Relaxed structures: NaLi2MoO4

The Li and Mo atoms of NaLi2MoO4 were arranged in different patterns on the sites that they share. All patterns used one cell of 16 atoms with 6 of these sites, and the atoms and the lattice relaxed.

NaLi2MoO4 (I-4), spin-polarized, relaxed in r2SCAN (VASP):
{"group": "I-4", "cell": {"a": 4.874, "c": 8.321}, "sites": [["Li", "2b", 0, 0, 0.5], ["Li", "2d", 0, 0.5, 0.75], ["Mo", "2c", 0, 0.5, 0.25], ["Na", "2a", 0, 0, 0], ["O", "8g", 0.2088, 0.2394, 0.3527]]}

NaLi2MoO4 (I-4), spin-polarized, relaxed in PBEsol (VASP):
{"group": "I-4", "cell": {"a": 4.888, "c": 8.31}, "sites": [["Li", "2b", 0, 0, 0.5], ["Li", "2d", 0, 0.5, 0.75], ["Mo", "2c", 0, 0.5, 0.25], ["Na", "2a", 0, 0, 0], ["O", "8g", 0.2073, 0.2388, 0.3508]]}

NaLi2MoO4 (P-42c), spin-polarized, relaxed in PBEsol (VASP):
{"group": "P-42c", "cell": {"a": 4.852, "c": 8.432}, "sites": [["Li", "2b", 0, 0.5, 0.75], ["Li", "2f", 0.5, 0.5, 0], ["Mo", "2e", 0, 0, 0], ["Na", "2d", 0, 0.5, 0.25], ["O", "8n", 0.2091, 0.2623, 0.8999]]}

NaLi2MoO4 (P-421m), spin-polarized, unstable to distortion according to a learned potential, relaxed in PBEsol (VASP):
{"group": "P-42_1m", "cell": {"a": 5.062, "c": 5.698}, "sites": [["Li", "2b", 0, 0, 0.5], ["Li", "2c", 0, 0.5, 0.8644], ["Mo", "2a", 0, 0, 0], ["Na", "2c", 0, 0.5, 0.4251], ["O", "4e", 0.2248, 0.7248, 0.7192], ["O", "4e", 0.2296, 0.7296, 0.1409]]}
